Relaxed structures: Mg3Y3PdCuAl

One point defect at a time was put into Mg3Y3PdCuAl: Mg vacancy; Y interstitial; O interstitial. The perfect cell has 27 atoms. Its lattice was held, and the atoms relaxed.

A neutral Mg vacancy in Mg3Y3PdCuAl (P3), 27-atom cell, relaxed in r2SCAN:
26
Lattice="7.5591 0 4.046 -3.7795 6.5464 4.046 -3.7795 -6.5464 4.046" pbc="T T T"
Pd 0.017 -0.002 2.009
Y -2.26 -4.923 3.993
Cu -3.741 -2.237 4.017
Y -3 4.544 3.975
Y 0.641 -2.069 4.064
Y -2.177 0.405 4.072
Y 5.44 0.472 4.069
Y 1.455 1.629 4.07
Cu 0.014 4.331 4.084
Mg 2.842 -3.736 6.049
Mg 5.617 -2.191 6.022
Mg 2.898 -0.602 6.038
Al -3.762 2.279 5.987
Al 0.005 -4.37 6.095
Mg -4.659 -3.757 6.07
Mg -1.976 -2.249 6.088
Pd -0.035 -0.019 6.102
Al 3.794 2.196 6.114
Mg -0.935 2.793 6.09
Mg 1.826 4.329 6.096
Mg -0.879 5.955 6.128
Y -2.24 0.419 8.043
Y 0.692 -2.064 8.12
Y 1.463 1.595 8.123
Cu -0.001 4.357 8.091
Pd -0.145 0.046 10.091

A neutral Mg vacancy in Mg3Y3PdCuAl (P3), 27-atom cell, relaxed in PBEsol:
26
Lattice="7.5232 0 3.9728 -3.7616 6.5153 3.9728 -3.7616 -6.5153 3.9728" pbc="T T T"
Pd 0.016 -0.009 1.974
Mg 2.875 -0.579 2.056
Y -2.25 -4.909 3.923
Y -2.976 4.541 3.889
Cu -3.72 -2.209 3.956
Y 0.643 -2.061 3.99
Y -2.16 0.388 3.99
Y 5.42 0.45 3.999
Y 1.426 1.619 3.998
Cu 0.002 4.335 3.998
Mg 5.602 -2.187 5.912
Mg 2.876 -0.591 5.92
Al -3.747 2.259 5.856
Al 0.002 -4.339 6.01
Mg -4.643 -3.753 5.956
Mg 2.825 -3.731 5.956
Mg -1.951 -2.229 5.988
Pd -0.033 -0.019 5.991
Al 3.771 2.186 5.999
Mg -0.936 2.767 5.968
Mg 1.825 4.31 5.977
Y -2.228 0.423 7.903
Cu -0.003 4.322 7.944
Y 0.712 -2.03 7.99
Y 1.44 1.582 7.971
Pd -0.138 0.046 9.908

A neutral Y interstitial in Mg3Y3PdCuAl (P3), 27-atom cell, relaxed in r2SCAN:
28
Lattice="7.5591 0 4.046 -3.7795 6.5464 4.046 -3.7795 -6.5464 4.046" pbc="T T T"
Mg -1.717 -2.296 1.952
Pd 0.134 -0.035 2.118
Mg -0.862 2.753 2.199
Y 1.555 1.836 3.954
Y -2.948 4.451 4.028
Y 0.712 -2.053 4.092
Y -2.005 0.589 4.077
Y -2.228 -4.901 4.209
Y 5.562 0.152 4.181
Mg 2.832 -0.357 5.735
Mg 2.965 -3.912 5.763
Al 3.925 2.274 5.925
Pd 0.091 0.178 5.982
Al 0.169 -4.335 6.144
Mg -1.808 -2.129 6.132
Al -3.672 2.236 6.089
Mg -0.822 2.868 6.137
Mg 1.85 4.374 6.071
Mg -0.811 5.966 6.15
Mg -4.74 -0.366 6.279
Cu 1.69 -3.856 8.003
Y 3.698 -2.005 8.003
Y -2.189 0.481 8.013
Y 1.701 1.69 8.015
Cu -3.707 -2.091 8.052
Y 0.475 -1.6 8.151
Cu 0.129 4.353 8.169
Pd 0.022 0.098 10.238

A neutral Y interstitial in Mg3Y3PdCuAl (P3), 27-atom cell, relaxed in PBEsol:
28
Lattice="7.5232 0 3.9728 -3.7616 6.5153 3.9728 -3.7616 -6.5153 3.9728" pbc="T T T"
Mg -1.706 -2.276 1.944
Pd 0.129 -0.03 2.085
Mg -0.871 2.713 2.192
Y 1.547 1.819 3.881
Cu 3.895 -2.174 4.046
Y 0.746 -2.022 4.015
Y -2.017 0.547 4.007
Y -2.94 4.459 3.964
Y -2.263 -4.866 4.124
Y 5.526 0.145 4.114
Mg 2.945 -3.894 5.646
Mg 2.828 -0.347 5.657
Al 3.893 2.273 5.836
Pd 0.096 0.182 5.861
Al 0.155 -4.325 5.993
Mg -1.771 -2.129 6.008
Al -3.648 2.232 5.993
Mg -0.818 2.849 6.002
Mg 1.858 4.356 5.954
Mg -0.803 5.95 6.017
Mg -4.72 -0.348 6.176
Cu 1.67 -3.848 7.853
Cu -3.678 -2.08 7.889
Y 3.667 -2.016 7.885
Y -2.144 0.453 7.855
Y 1.669 1.691 7.881
Y 0.501 -1.586 7.995
Pd 0.014 0.099 10.053

A neutral O interstitial in Mg3Y3PdCuAl (P3), 27-atom cell, relaxed in r2SCAN:
28
Lattice="7.5591 0 4.046 -3.7795 6.5464 4.046 -3.7795 -6.5464 4.046" pbc="T T T"
Pd -0.037 -0.021 2.057
Mg -0.996 2.772 2.073
Y -2.6 -4.833 4.017
Cu 3.761 -2.125 4.047
Y 5.379 0.616 3.992
Y 1.474 1.622 4.024
Cu -0.006 4.299 4.032
Cu -3.734 -1.971 4.066
Y 0.676 -2.023 4.053
Y -2.201 0.453 4.113
Y -3.162 4.447 4.068
Al -0.099 -4.395 5.852
Mg 2.8 -3.75 5.978
Mg 5.574 -2.143 6.045
Mg -0.93 5.949 5.985
Mg -1.956 -2.212 6.087
Mg 2.877 -0.566 6.059
Pd 0.004 -0.025 6.095
Mg -0.938 2.795 6.101
Mg 1.794 4.329 6.08
Mg -4.721 -0.586 6.17
Al -3.834 2.188 6.204
Al 3.699 2.166 6.15
O 2.758 -3.924 8.072
Y 0.775 -2.267 8.06
Y -2.111 0.377 8.075
Y 1.454 1.567 8.147
Pd -0.016 -0.103 10.065

A neutral O interstitial in Mg3Y3PdCuAl (P3), 27-atom cell, relaxed in PBEsol:
28
Lattice="7.5232 0 3.9728 -3.7616 6.5153 3.9728 -3.7616 -6.5153 3.9728" pbc="T T T"
Pd -0.05 -0.004 2.02
Mg -1.002 2.751 2.077
Y -2.627 -4.804 3.94
Y 5.35 0.618 3.912
Y 1.477 1.614 3.944
Cu 3.748 -2.09 3.964
Cu -3.735 -1.971 4.001
Y 0.689 -1.979 3.965
Cu 0.017 4.274 3.967
Y -3.153 4.433 4.019
Y -2.192 0.434 4.054
Al -0.091 -4.374 5.681
Mg 2.775 -3.74 5.816
Mg 5.55 -2.133 5.947
Mg -0.928 5.938 5.857
Mg -1.929 -2.213 5.959
Mg 2.859 -0.552 5.954
Pd 0.016 -0.024 5.982
Mg -0.93 2.765 5.998
Mg 1.807 4.305 5.979
Mg -4.712 -0.581 6.078
Al -3.816 2.172 6.139
Al 3.687 2.158 6.056
O 2.708 -3.886 7.918
Y 0.785 -2.268 7.906
Y -2.078 0.337 7.921
Y 1.449 1.549 8.01
Pd -0.015 -0.106 9.887
